Relaxed structures from a DFT study of Ni on Zn's site in ZnTe (F-43m)

They can include metastable forms and reference structures, such as a clean host or a free molecule. Learned potentials proposed many of the starting structures, and made any amorphous part.

A periodic cell (NiTe27Zn26, net moment 2 μB), relaxed in r2SCAN+rVV10:
54
Lattice="9.1221 0 -9.1221 0 9.1221 -9.1221 9.1221 9.1221 0" pbc="T T T"
Te 16.777 16.779 -16.79
Te 10.658 10.583 -16.703
Te 13.688 13.686 -16.719
Zn 9.117 6.115 -15.222
Zn 9.138 12.153 -15.195
Zn 15.208 12.173 -15.204
Te 10.643 7.591 -13.671
Te 7.601 10.636 -13.675
Te 13.684 10.653 -13.682
Te 10.648 13.686 -13.678
Te 16.722 13.685 -13.685
Te 13.683 16.726 -13.682
Zn 6.082 6.089 -12.161
Zn 9.125 9.124 -12.156
Zn 12.161 12.172 -12.157
Te 16.713 10.563 -10.652
Te 10.633 4.532 -10.633
Te 7.604 7.595 -10.639
Te 13.668 7.589 -10.646
Te 4.569 10.637 -10.643
Te 10.641 10.639 -10.641
Te 7.601 13.678 -10.643
Te 13.681 13.685 -10.643
Te 10.576 16.778 -10.587
Ni 9.131 0.103 -9.113
Zn 3.021 6.113 -9.123
Zn 9.123 6.079 -9.12
Zn 15.219 6.109 -9.119
Zn 6.086 9.124 -9.118
Zn 12.159 9.123 -9.124
Zn 15.208 12.144 -9.131
Zn 3.045 12.151 -9.105
Zn 9.122 12.169 -9.121
Te 7.611 4.532 -7.61
Te 4.572 7.59 -7.6
Te 10.64 7.595 -7.604
Te 7.602 10.639 -7.603
Te 13.673 10.636 -7.601
Te 10.641 13.679 -7.601
Zn 6.1 0.015 -6.098
Zn 3.041 3.052 -6.08
Zn 6.088 6.067 -6.089
Zn 12.165 6.09 -6.079
Zn 3.07 9.114 -6.051
Zn 9.12 9.123 -6.084
Te 4.56 4.555 -4.562
Te 7.597 7.589 -4.576
Te 10.642 10.636 -4.57
Zn 6.054 9.111 -3.068
Zn 3.023 0.015 -3.021
Zn 6.082 3.052 -3.039
Zn 3.033 6.067 -3.033
Zn 9.127 6.109 -3.026
Zn 9.11 12.145 -3.036

A periodic cell (NiTe27Zn26, charge +2, net moment 4 μB), relaxed in r2SCAN+rVV10:
54
Lattice="9.1221 0 -9.1221 0 9.1221 -9.1221 9.1221 9.1221 0" pbc="T T T"
Te 10.572 10.578 -16.797
Te 16.76 16.752 -16.757
Te 13.679 13.666 -16.723
Zn 12.154 9.136 -15.21
Zn 15.207 12.178 -15.203
Te 10.64 7.601 -13.679
Te 7.601 10.637 -13.677
Te 13.683 10.638 -13.683
Te 10.643 13.667 -13.687
Te 16.722 13.671 -13.678
Te 13.682 16.713 -13.683
Zn 6.086 6.09 -12.159
Zn 12.168 6.091 -12.164
Zn 9.119 9.14 -12.155
Zn 15.211 9.135 -12.154
Zn 12.16 12.178 -12.159
Te 10.642 4.566 -10.641
Te 7.601 7.593 -10.643
Te 13.68 7.599 -10.639
Te 4.567 10.636 -10.643
Te 10.641 10.632 -10.641
Te 16.78 10.598 -10.582
Te 7.604 13.672 -10.642
Te 13.686 13.671 -10.645
Te 10.612 16.749 -10.603
Zn 6.084 3.048 -9.093
Zn 3.053 6.081 -9.095
Zn 9.122 6.099 -9.12
Zn 6.09 9.14 -9.124
Zn 12.155 9.14 -9.115
Zn 9.123 12.177 -9.12
Ni 9.11 18.199 -9.134
Te 7.603 4.566 -7.601
Te 4.566 7.601 -7.602
Te 10.644 7.589 -7.599
Te 7.604 10.632 -7.602
Te 13.677 10.635 -7.6
Te 10.641 13.672 -7.602
Zn 6.077 0.029 -6.073
Zn 9.104 3.041 -6.088
Zn 3.046 3.056 -6.075
Zn 0.023 6.082 -6.07
Zn 6.079 6.091 -6.074
Zn 12.161 6.089 -6.081
Zn 9.127 9.139 -6.085
Te 4.561 4.559 -4.561
Te 7.605 7.599 -4.563
Te 10.644 10.635 -4.566
Zn 3.048 0.029 -3.043
Zn 0.026 3.046 -3.036
Zn 6.079 3.059 -3.042
Zn 9.107 6.085 -3.046
Zn 3.034 3.042 -0.021
Zn 6.075 6.085 -0.017

A periodic cell (NiTe27Zn26, charge +2, net moment 2 μB), relaxed in r2SCAN+rVV10:
54
Lattice="9.1221 0 -9.1221 0 9.1221 -9.1221 9.1221 9.1221 0" pbc="T T T"
Te 10.555 10.561 -16.811
Te 13.68 13.671 -16.723
Te 16.724 16.76 -16.72
Zn 9.138 6.099 -15.195
Zn 12.148 9.144 -15.216
Zn 15.206 12.174 -15.204
Te 10.643 7.598 -13.679
Te 7.608 10.635 -13.672
Te 13.683 10.637 -13.682
Te 10.643 13.672 -13.685
Te 16.723 13.672 -13.68
Te 13.682 16.702 -13.682
Zn 6.087 6.093 -12.155
Zn 12.161 12.174 -12.159
Zn 9.127 9.13 -12.149
Zn 15.219 9.142 -12.149
Te 10.644 4.558 -10.644
Te 7.602 7.591 -10.642
Te 13.681 7.599 -10.642
Te 4.57 10.635 -10.636
Te 10.643 10.638 -10.642
Te 16.804 10.57 -10.56
Te 7.603 13.675 -10.641
Te 13.685 13.672 -10.642
Te 10.644 16.761 -10.641
Zn 6.092 3.046 -9.103
Zn 12.152 3.045 -9.134
Zn 3.045 6.1 -9.103
Zn 9.123 6.094 -9.121
Zn 15.202 6.1 -9.134
Zn 6.093 9.13 -9.117
Zn 12.151 9.127 -9.124
Zn 9.123 12.17 -9.121
Ni 9.116 18.137 -9.126
Te 7.601 4.559 -7.599
Te 4.564 7.599 -7.6
Te 10.641 7.59 -7.602
Te 7.601 10.638 -7.601
Te 13.673 10.632 -7.608
Te 10.641 13.673 -7.601
Zn 6.059 0.055 -6.054
Zn 9.112 3.045 -6.089
Zn 3.046 3.063 -6.078
Zn 6.075 6.096 -6.072
Zn 12.159 6.092 -6.085
Zn 9.119 9.128 -6.093
Te 4.561 4.553 -4.56
Te 7.601 7.597 -4.563
Te 10.635 10.633 -4.572
Zn 3.066 0.054 -3.064
Zn 0.016 3.047 -3.031
Zn 6.08 3.065 -3.04
Zn 3.05 6.096 -3.045
Zn 9.112 6.1 -3.044

A periodic cell (NiTe27Zn26, charge -2), relaxed in r2SCAN+rVV10 with forces of up to 0.12 eV/Å left:
54
Lattice="9.1221 0 -9.1221 0 9.1221 -9.1221 9.1221 9.1221 0" pbc="T T T"
Zn 12.089 12.094 -18.18
Zn 15.232 15.238 -18.172
Te 10.505 10.506 -16.861
Te 16.798 16.81 -16.826
Te 13.657 13.656 -16.741
Zn 12.093 9.203 -15.273
Zn 9.186 12.093 -15.276
Zn 18.157 15.249 -15.257
Zn 15.236 18.171 -15.251
Zn 15.175 12.171 -15.189
Zn 12.162 15.177 -15.203
Te 10.626 7.595 -13.718
Te 7.586 10.633 -13.71
Te 13.67 10.612 -13.695
Te 10.623 13.657 -13.707
Te 16.722 13.667 -13.681
Te 13.674 16.701 -13.689
Zn 12.141 6.104 -12.158
Zn 9.118 9.125 -12.189
Zn 6.085 12.162 -12.158
Zn 12.176 12.172 -12.191
Zn 15.195 15.185 -12.172
Zn 15.246 9.197 -12.118
Zn 18.164 12.104 -12.112
Zn 9.192 15.239 -12.132
Zn 12.113 18.171 -12.127
Te 10.635 4.531 -10.653
Te 4.534 10.633 -10.656
Te 10.639 10.638 -10.651
Te 7.597 7.592 -10.648
Te 13.698 7.593 -10.644
Te 7.594 13.702 -10.648
Te 13.684 13.668 -10.643
Te 10.537 16.811 -10.564
Te 16.825 10.519 -10.538
Zn 15.252 12.105 -9.2
Zn 12.109 15.25 -9.208
Zn 9.118 6.057 -9.125
Zn 6.056 9.126 -9.126
Zn 12.18 9.124 -9.127
Zn 9.117 12.187 -9.127
Ni 9.104 18.201 -9.137
Te 7.59 4.532 -7.608
Te 4.527 7.595 -7.618
Te 10.637 7.593 -7.606
Te 7.594 10.638 -7.604
Te 13.694 10.638 -7.601
Te 10.633 13.705 -7.61
Zn 6.086 6.104 -6.102
Zn 9.118 9.125 -6.062
Zn 12.147 12.167 -6.096
Te 4.554 4.566 -4.567
Te 7.599 7.594 -4.543
Te 10.643 10.639 -4.547

A periodic cell (NiTe27Zn26, charge -1, net moment 1 μB), relaxed in r2SCAN+rVV10:
54
Lattice="9.1221 0 -9.1221 0 9.1221 -9.1221 9.1221 9.1221 0" pbc="T T T"
Zn 12.13 12.145 -18.189
Zn 15.231 15.224 -18.207
Te 10.594 10.577 -16.761
Te 16.793 16.752 -16.791
Te 13.68 13.681 -16.721
Zn 12.136 9.167 -15.216
Zn 9.168 12.146 -15.225
Zn 15.192 12.175 -15.189
Zn 12.171 15.206 -15.191
Zn 18.212 15.227 -15.223
Zn 15.249 18.218 -15.242
Te 10.638 7.592 -13.683
Te 7.602 10.637 -13.687
Te 13.681 10.638 -13.68
Te 10.643 13.683 -13.681
Te 16.72 13.683 -13.68
Te 13.678 16.735 -13.678
Zn 12.156 6.09 -12.15
Zn 9.123 9.124 -12.167
Zn 6.077 12.152 -12.154
Zn 12.17 12.172 -12.168
Zn 15.194 15.209 -12.166
Zn 15.223 9.163 -12.137
Zn 18.193 12.149 -12.13
Zn 9.154 15.221 -12.127
Zn 12.112 18.217 -12.108
Te 10.639 4.547 -10.638
Te 7.598 7.598 -10.639
Te 13.688 7.591 -10.636
Te 4.543 10.634 -10.63
Te 10.643 10.636 -10.641
Te 16.759 10.582 -10.6
Te 7.594 13.669 -10.641
Te 13.679 13.683 -10.643
Te 10.563 16.755 -10.561
Zn 15.23 12.148 -9.163
Ni 9.112 0.034 -9.116
Zn 9.12 6.074 -9.117
Zn 6.067 9.122 -9.11
Zn 12.172 9.121 -9.12
Zn 9.121 12.17 -9.116
Zn 12.13 15.225 -9.144
Te 7.598 4.547 -7.596
Te 4.545 7.59 -7.594
Te 10.64 7.596 -7.597
Te 7.596 10.638 -7.594
Te 13.691 10.635 -7.603
Te 10.643 13.668 -7.589
Zn 3.042 3.029 -6.071
Zn 6.084 6.089 -6.08
Zn 9.115 9.121 -6.064
Te 4.558 4.553 -4.555
Te 7.599 7.586 -4.545
Te 10.631 10.635 -4.543

A periodic cell (NiTe27Zn26, charge +1, net moment 1 μB), relaxed in r2SCAN+rVV10:
54
Lattice="9.1221 0 -9.1221 0 9.1221 -9.1221 9.1221 9.1221 0" pbc="T T T"
Zn 12.169 12.16 -18.229
Te 16.786 16.772 -16.8
Te 10.656 10.573 -16.708
Te 13.686 13.685 -16.719
Zn 9.121 6.119 -15.219
Zn 12.192 9.121 -15.171
Zn 9.137 12.16 -15.194
Zn 15.209 12.179 -15.205
Te 10.645 7.585 -13.67
Te 7.603 10.629 -13.675
Te 13.684 10.653 -13.681
Te 10.647 13.685 -13.679
Te 16.722 13.684 -13.683
Te 13.683 16.725 -13.682
Zn 6.082 6.098 -12.16
Zn 9.129 9.126 -12.154
Zn 12.161 12.179 -12.156
Zn 18.234 12.154 -12.16
Te 10.633 4.528 -10.632
Te 7.605 7.594 -10.639
Te 13.668 7.585 -10.648
Te 4.567 10.628 -10.639
Te 10.641 10.638 -10.641
Te 16.717 10.553 -10.649
Te 7.602 13.675 -10.642
Te 13.682 13.684 -10.643
Te 10.568 16.77 -10.58
Ni 9.132 0.1 -9.114
Zn 3.022 6.117 -9.119
Zn 9.123 6.084 -9.12
Zn 15.217 6.112 -9.124
Zn 6.089 9.126 -9.115
Zn 12.156 9.124 -9.128
Zn 9.123 12.174 -9.12
Zn 15.207 12.154 -9.129
Te 7.612 4.528 -7.609
Te 4.571 7.587 -7.598
Te 10.639 7.594 -7.604
Te 7.602 10.638 -7.602
Te 13.674 10.628 -7.606
Te 10.641 13.677 -7.601
Zn 6.101 0.021 -6.1
Zn 3.039 3.053 -6.082
Zn 6.085 6.068 -6.088
Zn 12.165 6.098 -6.08
Zn 9.115 9.124 -6.087
Te 4.56 4.541 -4.561
Te 7.594 7.583 -4.577
Te 10.638 10.628 -4.569
Zn 6.054 9.117 -3.069
Zn 3.022 0.022 -3.021
Zn 6.084 3.054 -3.037
Zn 3.035 6.068 -3.034
Zn 9.122 6.113 -3.029

A periodic cell (NiTe27Zn26, charge +1, net moment 3 μB), relaxed in r2SCAN+rVV10:
54
Lattice="9.1221 0 -9.1221 0 9.1221 -9.1221 9.1221 9.1221 0" pbc="T T T"
Te 10.56 10.571 -16.807
Te 13.68 13.674 -16.722
Te 16.72 16.76 -16.719
Zn 9.137 6.095 -15.194
Zn 12.148 9.137 -15.215
Te 10.643 7.602 -13.678
Te 7.604 10.642 -13.673
Te 13.682 10.64 -13.682
Te 10.643 13.675 -13.686
Te 16.722 13.675 -13.68
Te 13.682 16.703 -13.683
Zn 6.089 6.089 -12.153
Zn 9.125 9.129 -12.152
Zn 12.161 12.168 -12.159
Zn 15.219 9.136 -12.149
Te 10.641 4.564 -10.643
Te 7.603 7.598 -10.642
Te 13.68 7.604 -10.642
Te 4.568 10.639 -10.639
Te 10.642 10.641 -10.641
Te 16.801 10.578 -10.564
Te 7.605 13.679 -10.641
Te 13.686 13.674 -10.643
Te 10.646 16.761 -10.644
Zn 6.094 3.04 -9.102
Zn 3.046 6.095 -9.104
Zn 9.123 6.094 -9.12
Zn 15.2 6.094 -9.134
Zn 6.091 9.128 -9.119
Zn 12.155 9.127 -9.122
Zn 9.123 12.164 -9.121
Ni 9.117 18.138 -9.125
Te 7.602 4.563 -7.6
Te 4.564 7.604 -7.601
Te 10.641 7.599 -7.601
Te 7.603 10.641 -7.602
Te 13.675 10.639 -7.604
Te 10.639 13.678 -7.603
Zn 6.061 0.044 -6.054
Zn 9.112 3.04 -6.091
Zn 3.046 3.061 -6.078
Zn 6.077 6.092 -6.074
Zn 12.157 6.088 -6.087
Zn 9.12 9.127 -6.089
Zn 6.084 12.167 -6.082
Te 4.561 4.56 -4.561
Te 7.601 7.602 -4.564
Te 10.639 10.64 -4.571
Zn 3.065 0.044 -3.063
Zn 0.016 3.041 -3.029
Zn 6.079 3.061 -3.039
Zn 3.048 6.091 -3.043
Zn 9.112 6.095 -3.045
Zn 3.029 3.04 -0.012

A periodic cell (NiTe64Zn63, net moment 2 μB), relaxed in r2SCAN+rVV10:
128
Lattice="-12.1628 0 12.1628 0 12.1628 12.1628 -12.1628 12.1628 0" pbc="T T T"
Zn -6.082 3.043 3.04
Zn -9.125 6.086 3.038
Zn -3.033 6.066 3.032
Zn -6.079 9.116 3.04
Zn -12.145 15.176 3.033
Zn -9.088 12.15 3.076
Te -4.56 4.559 4.56
Te -7.601 7.598 4.562
Te -10.64 10.637 4.568
Te -13.683 13.679 4.562
Zn -6.082 0.004 6.081
Zn -9.123 3.043 6.081
Zn -3.041 3.043 6.081
Zn -12.165 6.09 6.076
Zn -6.083 6.08 6.08
Zn -15.203 9.126 6.079
Zn -9.123 9.116 6.084
Zn -3.041 9.116 6.078
Zn -12.16 12.165 6.083
Zn -6.079 12.158 6.084
Zn -9.123 15.208 6.085
Te -7.603 4.558 7.603
Te -10.644 7.596 7.608
Te -4.562 7.597 7.601
Te -13.683 10.641 7.602
Te -7.603 10.639 7.604
Te -16.723 13.68 7.603
Te -10.642 13.684 7.604
Te -13.681 16.724 7.602
Zn -6.083 3.043 9.122
Zn -15.204 6.085 9.122
Zn -9.131 6.066 9.13
Zn -3.039 6.086 9.124
Zn -18.247 9.126 9.123
Zn -12.165 9.123 9.123
Zn -6.085 9.116 9.122
Zn -3.072 12.148 9.09
Zn -15.203 12.163 9.123
Zn -9.123 12.165 9.123
Zn -12.162 15.208 9.124
Zn -6.085 15.208 9.123
Te -13.681 7.599 10.644
Te -7.607 7.596 10.644
Te -16.724 10.641 10.643
Te -10.643 10.642 10.644
Te -4.567 10.637 10.641
Te -19.764 13.679 10.644
Te -13.682 13.683 10.643
Te -7.603 13.685 10.643
Te -16.724 16.724 10.644
Te -10.642 16.727 10.644
Te -13.683 19.77 10.641
Te -10.651 4.532 10.651
Zn -3.034 15.176 12.144
Ni -12.165 0.13 12.161
Zn -18.25 6.09 12.161
Zn -12.163 6.072 12.162
Zn -6.076 6.09 12.164
Zn -15.203 9.123 12.161
Zn -9.123 9.123 12.164
Zn -21.315 9.159 12.154
Zn -3.011 9.159 12.17
Zn -18.243 12.164 12.166
Zn -12.163 12.166 12.163
Zn -6.083 12.164 12.159
Zn -21.294 15.176 12.181
Zn -15.201 15.208 12.163
Zn -9.124 15.207 12.162
Zn -12.163 18.257 12.163
Te -13.606 22.875 13.609
Te -13.675 4.532 13.675
Te -16.718 7.596 13.682
Te -10.644 7.599 13.682
Te -19.758 10.637 13.686
Te -13.682 10.642 13.683
Te -7.601 10.641 13.684
Te -22.787 13.61 13.703
Te -16.721 13.684 13.683
Te -10.642 13.683 13.683
Te -4.561 13.679 13.683
Te -19.766 16.722 13.683
Te -13.682 16.727 13.683
Te -7.601 16.724 13.682
Te -16.709 19.781 13.679
Te -10.642 19.771 13.685
Zn -9.122 6.086 15.204
Zn -12.162 9.123 15.202
Zn -6.079 9.127 15.202
Zn -15.203 12.165 15.203
Zn -9.124 12.163 15.202
Zn -18.24 15.208 15.203
Zn -12.164 15.207 15.201
Zn -15.2 18.252 15.201
Zn -12.174 21.322 15.175
Zn -15.173 24.319 15.172
Te -13.682 7.596 16.718
Te -16.722 10.639 16.723
Te -10.642 10.641 16.724
Te -19.75 13.688 16.738
Te -13.682 13.685 16.723
Te -7.602 13.68 16.723
Te -22.805 16.722 16.722
Te -16.722 16.73 16.723
Te -10.643 16.724 16.724
Te -19.764 19.768 16.724
Te -13.679 19.779 16.712
Te -16.712 22.81 16.713
Zn -12.162 6.09 18.25
Zn -9.123 9.127 18.246
Zn -12.166 12.164 18.242
Zn -15.203 15.208 18.241
Zn -18.243 18.252 18.245
Te -13.684 10.637 19.759
Te -16.733 13.688 19.756
Te -10.642 13.679 19.764
Te -19.765 16.73 19.767
Te -13.682 16.723 19.766
Te -22.809 19.78 19.779
Te -16.723 19.768 19.766
Te -19.775 22.81 19.776
Zn -12.154 9.159 21.314
Zn -12.182 15.177 21.291
Zn -21.287 18.252 21.288
Zn -21.317 24.319 21.316
Te -13.702 13.618 22.786
Te -16.722 16.723 22.806
Te -19.777 19.78 22.81
Te -22.879 22.875 22.884

A periodic cell (NiTe64Zn63, charge -2), relaxed in r2SCAN+rVV10:
128
Lattice="-12.1628 0 12.1628 0 12.1628 12.1628 -12.1628 12.1628 0" pbc="T T T"
Te -10.654 10.642 4.528
Te -13.686 13.674 4.531
Te -4.558 4.556 4.558
Te -7.608 7.606 4.555
Zn -12.167 12.163 6.043
Zn -6.084 6.088 6.079
Zn -9.148 9.144 6.062
Zn -15.186 15.184 6.062
Te -7.605 4.556 7.605
Te -10.647 7.595 7.601
Te -4.558 7.602 7.605
Te -13.685 10.642 7.597
Te -7.601 10.642 7.598
Te -16.728 13.678 7.598
Te -10.648 13.68 7.594
Te -13.682 16.723 7.596
Zn -9.145 6.062 9.142
Zn -12.172 9.117 9.118
Zn -6.067 9.142 9.14
Zn -15.209 12.157 9.117
Zn -9.12 12.17 9.116
Zn -18.263 15.184 9.14
Zn -12.158 15.208 9.116
Zn -15.187 18.259 9.139
Te -10.649 4.526 10.644
Te -13.682 7.593 10.643
Te -7.603 7.595 10.644
Te -16.729 10.642 10.641
Te -10.643 10.64 10.643
Te -4.536 10.641 10.646
Te -19.795 13.674 10.639
Te -13.684 13.682 10.642
Te -7.598 13.678 10.644
Te -16.729 16.723 10.644
Te -10.646 16.726 10.643
Te -13.684 19.787 10.642
Zn -12.165 6.043 12.161
Zn -15.208 9.117 12.154
Zn -9.121 9.117 12.169
Zn -18.282 12.163 12.159
Zn -12.164 12.163 12.162
Zn -6.049 12.162 12.162
Zn -21.351 15.135 12.232
Zn -15.21 15.208 12.168
Zn -9.119 15.208 12.155
Zn -18.252 18.24 12.182
Zn -12.166 18.279 12.16
Zn -15.154 21.335 12.232
Ni -12.169 24.308 12.157
Te -22.916 13.571 13.572
Te -13.594 22.895 13.583
Te -13.682 4.526 13.677
Te -16.725 7.595 13.679
Te -10.645 7.592 13.681
Te -19.798 10.642 13.672
Te -13.683 10.64 13.683
Te -7.6 10.641 13.682
Te -16.732 13.68 13.678
Te -10.643 13.681 13.683
Te -4.537 13.676 13.681
Te -19.776 16.71 13.678
Te -13.683 16.726 13.68
Te -7.599 16.724 13.68
Te -16.726 19.763 13.685
Te -10.649 19.79 13.676
Zn -21.352 12.232 15.137
Zn -24.257 15.135 15.137
Zn -12.242 21.339 15.143
Zn -15.151 24.25 15.144
Zn -15.184 6.062 15.181
Zn -18.264 9.144 15.178
Zn -12.157 9.117 15.205
Zn -15.21 12.17 15.206
Zn -9.12 12.157 15.207
Zn -18.259 15.206 15.208
Zn -12.171 15.208 15.207
Zn -6.065 15.186 15.184
Zn -21.284 18.229 15.205
Zn -15.213 18.25 15.209
Zn -9.145 18.263 15.181
Zn -18.242 21.276 15.208
Te -13.682 7.596 16.724
Te -16.728 10.642 16.724
Te -10.644 10.641 16.726
Te -19.777 13.675 16.712
Te -13.681 13.678 16.728
Te -7.6 13.679 16.727
Te -22.811 16.709 16.712
Te -16.728 16.719 16.723
Te -10.646 16.724 16.727
Te -19.767 19.756 16.722
Te -13.691 19.766 16.72
Te -16.723 22.797 16.72
Zn -18.248 12.186 18.24
Zn -21.282 15.206 18.229
Zn -24.306 18.24 18.237
Zn -18.247 18.241 18.242
Zn -12.189 18.243 18.245
Zn -21.281 21.276 18.247
Zn -15.212 21.277 18.238
Zn -18.246 24.306 18.243
Zn -15.186 9.142 18.259
Zn -12.164 12.161 18.277
Zn -15.212 15.207 18.253
Zn -9.143 15.186 18.261
Te -13.68 10.641 19.791
Te -16.72 13.678 19.769
Te -10.645 13.674 19.79
Te -19.766 16.719 19.76
Te -13.684 16.713 19.772
Te -22.803 19.763 19.763
Te -16.725 19.758 19.763
Te -19.768 22.797 19.766
Zn -15.147 12.233 21.342
Zn -12.238 15.137 21.344
Zn -18.236 15.207 21.277
Zn -15.21 18.232 21.279
Zn -21.28 18.25 21.275
Zn -24.257 21.335 21.335
Zn -18.251 21.278 21.277
Zn -21.344 24.25 21.338
Te -16.717 16.713 22.805
Te -19.768 19.765 22.798
Te -13.582 13.573 22.907
Te -22.905 22.895 22.895
Zn -21.345 21.339 24.247
Zn -15.145 15.138 24.25
Zn -18.244 18.243 24.3

A periodic cell (NiTe64Zn63, charge -1, net moment 1 μB), relaxed in r2SCAN+rVV10:
128
Lattice="-12.1628 0 12.1628 0 12.1628 12.1628 -12.1628 12.1628 0" pbc="T T T"
Te -13.674 13.68 4.539
Te -4.56 4.556 4.561
Te -7.602 7.601 4.561
Te -10.644 10.64 4.55
Zn -6.083 6.081 6.083
Zn -9.133 9.132 6.073
Zn -12.162 12.164 6.061
Zn -15.193 15.189 6.067
Te -7.604 4.556 7.605
Te -10.644 7.598 7.603
Te -4.561 7.601 7.604
Te -13.683 10.642 7.599
Te -7.6 10.642 7.601
Te -16.726 13.679 7.601
Te -10.643 13.681 7.6
Te -13.682 16.72 7.598
Zn -9.134 6.07 9.134
Zn -12.168 9.121 9.12
Zn -6.073 9.133 9.133
Zn -15.206 12.159 9.121
Zn -9.12 12.167 9.12
Zn -18.261 15.188 9.135
Zn -12.159 15.206 9.12
Zn -15.2 18.246 9.128
Te -10.646 4.545 10.648
Te -13.682 7.599 10.645
Te -7.602 7.598 10.645
Te -16.728 10.642 10.644
Te -10.643 10.64 10.644
Te -4.548 10.639 10.646
Te -13.683 13.681 10.643
Te -7.598 13.681 10.645
Te -16.73 16.72 10.645
Te -10.643 16.725 10.644
Te -13.688 19.762 10.64
Te -19.788 13.68 10.655
Ni -12.174 0.064 12.174
Zn -12.164 6.064 12.164
Zn -15.206 9.121 12.159
Zn -9.12 9.121 12.168
Zn -18.267 12.161 12.168
Zn -12.163 12.164 12.164
Zn -6.06 12.164 12.163
Zn -21.323 15.182 12.211
Zn -15.207 15.206 12.168
Zn -9.12 15.206 12.159
Zn -18.245 18.247 12.175
Zn -12.163 18.262 12.165
Zn -15.169 21.312 12.194
Te -22.842 13.632 13.644
Te -13.601 22.841 13.602
Te -13.68 4.545 13.681
Te -16.724 7.599 13.682
Te -10.643 7.598 13.683
Te -19.782 10.641 13.684
Te -13.683 10.641 13.684
Te -7.598 10.642 13.684
Te -16.727 13.681 13.684
Te -10.642 13.681 13.685
Te -4.536 13.68 13.676
Te -19.766 16.723 13.687
Te -13.683 16.725 13.685
Te -7.596 16.72 13.683
Te -16.72 19.768 13.684
Te -10.639 19.764 13.689
Zn -15.143 24.287 15.146
Zn -15.194 6.071 15.193
Zn -18.255 9.133 15.193
Zn -12.159 9.121 15.206
Zn -21.315 12.202 15.18
Zn -15.207 12.168 15.207
Zn -9.121 12.159 15.206
Zn -24.279 15.181 15.166
Zn -18.249 15.207 15.209
Zn -12.168 15.206 15.207
Zn -6.067 15.189 15.192
Zn -21.282 18.244 15.208
Zn -15.207 18.25 15.208
Zn -9.128 18.247 15.199
Zn -18.238 21.286 15.207
Zn -12.194 21.313 15.171
Te -13.681 7.598 16.725
Te -16.726 10.642 16.727
Te -10.643 10.642 16.729
Te -19.766 13.682 16.723
Te -13.682 13.68 16.729
Te -7.6 13.679 16.727
Te -22.803 16.723 16.723
Te -16.725 16.724 16.726
Te -10.644 16.72 16.731
Te -19.763 19.767 16.727
Te -13.683 19.768 16.721
Te -16.709 22.811 16.711
Zn -18.245 12.178 18.245
Zn -21.281 15.207 18.24
Zn -15.208 15.207 18.25
Zn -24.315 18.247 18.246
Zn -18.244 18.248 18.245
Zn -12.176 18.247 18.244
Zn -15.206 21.285 18.238
Zn -18.246 24.313 18.246
Zn -15.194 9.133 18.253
Zn -12.166 12.162 18.268
Zn -9.135 15.189 18.26
Zn -21.283 21.286 18.252
Te -13.682 10.639 19.782
Te -16.722 13.682 19.767
Te -10.652 13.68 19.789
Te -19.763 16.724 19.765
Te -13.686 16.723 19.767
Te -22.806 19.77 19.772
Te -16.726 19.767 19.765
Te -19.783 22.813 19.785
Zn -15.178 12.199 21.312
Zn -18.24 15.207 21.282
Zn -12.209 15.183 21.321
Zn -21.282 18.25 21.283
Zn -15.207 18.244 21.282
Zn -24.296 21.313 21.325
Zn -18.253 21.286 21.283
Zn -21.35 24.289 21.35
Te -13.64 13.629 22.839
Te -16.721 16.721 22.805
Te -19.771 19.77 22.808
Te -22.898 22.852 22.897
Zn -15.163 15.178 24.278
Zn -18.246 18.247 24.315
Zn -21.326 21.315 24.295
